Relaxed structures: Rb5AgSb2

One point defect at a time was put into Rb5AgSb2: Rb vacancy (next to 8 Rb and 6 Sb); Ag vacancy. The perfect cell has 32 atoms. Its lattice was held, and the atoms relaxed.

A neutral Rb vacancy (next to 8 Rb and 6 Sb) in Rb5AgSb2 (R-3m), 32-atom cell, spin-polarized, relaxed in r2SCAN (VASP):
{"group": "R-3m", "cell": {"a": 12.465, "c": 29.779}, "sites": [["Ag", "3b", 0, 0, 0.5], ["Ag", "9d", 0, 0.5, 0.5], ["Rb", "6c", 0, 0, 0.1231], ["Rb", "6c", 0, 0, 0.284], ["Rb", "9e", 0, 0.5, 0], ["Rb", "18h", 0.001, 0.5005, 0.1342], ["Rb", "18h", 0.0159, 0.5079, 0.713], ["Sb", "6c", 0, 0, 0.4099], ["Sb", "18h", 0.01, 0.505, 0.4113]]}

A neutral Rb vacancy (next to 8 Rb and 6 Sb) in Rb5AgSb2 (R-3m), 32-atom cell, spin-polarized, relaxed in PBEsol (VASP):
{"group": "R-3m", "cell": {"a": 12.321, "c": 29.402}, "sites": [["Ag", "3b", 0, 0, 0.5], ["Ag", "9d", 0, 0.5, 0.5], ["Rb", "6c", 0, 0, 0.1223], ["Rb", "6c", 0, 0, 0.2832], ["Rb", "9e", 0, 0.5, 0], ["Rb", "18h", 0, 0.5, 0.8664], ["Rb", "18h", 0.017, 0.5085, 0.7132], ["Sb", "6c", 0, 0, 0.4095], ["Sb", "18h", 0.0095, 0.5047, 0.4108]]}

A neutral Ag vacancy in Rb5AgSb2 (R-3m), 32-atom cell, spin-polarized, relaxed in r2SCAN (VASP):
{"group": "R-3m", "cell": {"a": 12.465, "c": 29.779}, "sites": [["Ag", "9e", 0, 0.5, 0], ["Rb", "3b", 0, 0, 0.5], ["Rb", "6c", 0, 0, 0.2169], ["Rb", "6c", 0, 0, 0.3661], ["Rb", "9d", 0, 0.5, 0.5], ["Rb", "18h", 0.0006, 0.5003, 0.7837], ["Rb", "18h", 0.0054, 0.5027, 0.6341], ["Sb", "6c", 0, 0, 0.0856], ["Sb", "18h", 0.0003, 0.5001, 0.9103]]}

A neutral Ag vacancy in Rb5AgSb2 (R-3m), 32-atom cell, spin-polarized, relaxed in PBEsol (VASP):
{"group": "R-3m", "cell": {"a": 12.321, "c": 29.402}, "sites": [["Ag", "9e", 0, 0.5, 0], ["Rb", "3b", 0, 0, 0.5], ["Rb", "6c", 0, 0, 0.2169], ["Rb", "6c", 0, 0, 0.3664], ["Rb", "9d", 0, 0.5, 0.5], ["Rb", "18h", 0.0012, 0.5006, 0.7833], ["Rb", "18h", 0.0053, 0.5027, 0.6335], ["Sb", "6c", 0, 0, 0.0856], ["Sb", "18h", 0, 0.5, 0.0902]]}
